Computed properties of BaCa2AlO4F (I4/mcm)

This crystal was modelled from BaSr2GaO4F (I4/mcm) by replacing Sr by Ca, then replacing Ga by Al.

Structure relaxed by HSE06 in the program VASP. Relaxed separately: r2SCAN (VASP) and the machine-learned potential SevenNet-0.

Computing times, on virtual CPUs of a shared AMD EPYC server
Method | k-points | One run
HSE06 (VASP) | 2×2×2 | 7.5 min on 12 CPUs
r2SCAN (VASP) | 4×4×4 | 4.2 min on 4 CPUs
HSE06+BSE (VASP) | 4×4×4 | 20 min on 16 CPUs
SevenNet-0 | n/a | under 1 s on 1 CPU
One run is the wall time to compute the 18-atom cell from scratch, at fixed geometry with those k-points, plus any analysis of its bands, orbitals and charges, which differs between methods. Semilocal runs correct the energies, forces and stresses of HSE06 (VASP) for a coarse k-mesh, and a single run's time leaves them out. The time of a method with +BSE in its name includes its semilocal bands and screening, but not the run whose gap it borrows.

The HSE06 k-mesh is coarse, which can put its gap about 0.1 eV off.

The crystal is tetragonal (I4/mcm). Its primitive cell in extended XYZ format, in Å:
18
Lattice="-3.3263 3.3263 5.4589 3.3263 -3.3263 5.4589 3.3263 3.3263 -5.4589" pbc="T T T"
O 0.934 4.261 3.918
O 2.392 -0.934 1.541
O 2.392 0.934 3.918
O 0.934 2.392 1.541
O -0.934 2.392 3.918
O 4.261 0.934 1.541
O 4.261 -0.934 3.918
O -0.934 4.261 1.541
F 0 0 0
F 0 0 5.459
Al 0 3.326 2.729
Al 3.326 0 2.729
Ca 1.126 4.452 0
Ca 2.2 -1.126 5.459
Ca 2.2 1.126 0
Ca 1.126 2.2 5.459
Ba 0 0 2.729
Ba 0 0 8.188

At 0 K, SevenNet-0 finds no imaginary vibration at the zone centre.

Property | Method and value
Band gap (eV) | HSE06 gives 6.42, r2SCAN gives 5.34
Formation energy (eV/atom) | HSE06 gives −3.243, r2SCAN gives −3.444, SevenNet-0 gives −3.133
Volume per atom (Å³) | HSE06 gives 13.42, r2SCAN gives 13.41, SevenNet-0 gives 13.84
Bulk modulus (GPa) | SevenNet-0 gives 95
Harmonic-mean electron mass (m_e) | r2SCAN gives 1.365
Harmonic-mean hole mass (m_e) | r2SCAN gives 2.04

In HSE06 the valence edge is mainly O p. Excitons were added by the Bethe-Salpeter equation (HSE06+BSE, in VASP), on PBEsol bands moved rigidly to the gap of HSE06. In tests, such excitons' binding energies lay up to 35% above those of published calculations. The ions are held still. In a polar crystal their screening weakens the real binding, at times severalfold if it is well under 1 eV. The equation's k-mesh and limited bands can put its refractive index 5% off, or 10% near the absorption edge. HSE06's gap is often 1 to 3 eV too narrow in a wide-gap crystal, and about 1 eV in a thin film, which puts the excitons too low by as much, and an index up to 15% too high. In HSE06+BSE, the lowest direct exciton's binding energy is 0.75 eV and the mean refractive index at 589 nm is 1.91. The binding energy counts from the smallest direct gap, and that exciton is dark or weak.